Crystal record: LiZrPt2 (P4/mmm)

This crystal was built from MgNbPt2 (P4/mmm) by replacing Mg by Li, then replacing Nb by Zr.

Method
PBEsol: plane-wave DFT (VASP), gave the structure
HSE06: hybrid DFT (VASP), at the PBEsol geometry
MACE-MPA-0: machine-learned potential, relaxed for itself
TM: meta-GGA DFT (VASP), relaxed for itself

Computing times, on virtual CPUs of a shared Intel Xeon server
Method | k-points | One run
PBEsol (VASP) | 13×13×6 | 81 s on 1 CPU
TM (VASP) | 13×13×6 | 22 min on 1 CPU
HSE06 (VASP) | 12×12×6 | 12 min on 16 CPUs
MACE-MPA-0 | n/a | under 1 s on 1 CPU
One run is the wall time to compute the 4-atom cell from scratch, at fixed geometry with those k-points, plus any analysis of its bands, orbitals and charges, which differs between methods. HSE06 (VASP) takes its exact exchange from every second k-point along each axis.

The cell's proportions changed by 43% as it relaxed. The Fermi velocity is from interpolated bands, which at times puts it 10 to 20% too low. HSE06 tends to make a metal's bands too wide and its moments too large, so a GGA is often nearer to measurement. TM is Tao and Mo's meta-GGA, which comes from an expansion of the density matrix. The density of states is a broadened average over interpolated bands, and can be 20% or more from the value at the Fermi level itself.

Structure
The crystal is tetragonal (P4/mmm). Its primitive cell in extended XYZ format, in Å:
4
Lattice="3.3476 0 0 0 3.3476 0 0 0 5.6421" pbc="T T T"
Li 0 0 0
Zr 0 0 2.821
Pt 1.674 1.674 1.343
Pt 1.674 1.674 4.299

Properties
Property | PBEsol | HSE06 | MACE-MPA-0 | TM
Formation energy (eV/atom) | −0.873 | n/a | −0.919 | −0.788
Volume per atom (Å³) | 15.81 | n/a | 16.49 | 15.87
Bulk modulus (GPa) | 157 | n/a | 147 | n/a
Density of states at E_F (states/eV per atom) | 0.35 | 0.24 | n/a | 0.34
Shear modulus (GPa) | 54 | n/a | 44 | n/a
Debye temperature from elasticity (K) | 273 | n/a | 250 | n/a
Highest phonon at Γ (cm⁻¹) | 495 | n/a | 441 | n/a
Mean Fermi velocity (10⁵ m/s) | 6.0 | 8.2 | n/a | 6.1

It has no band gap in PBEsol, and the states at the Fermi level are mainly Pt d and Zr d. It has none in HSE06 either.

Stability
At 0 K, PBEsol finds no imaginary vibration at the zone centre.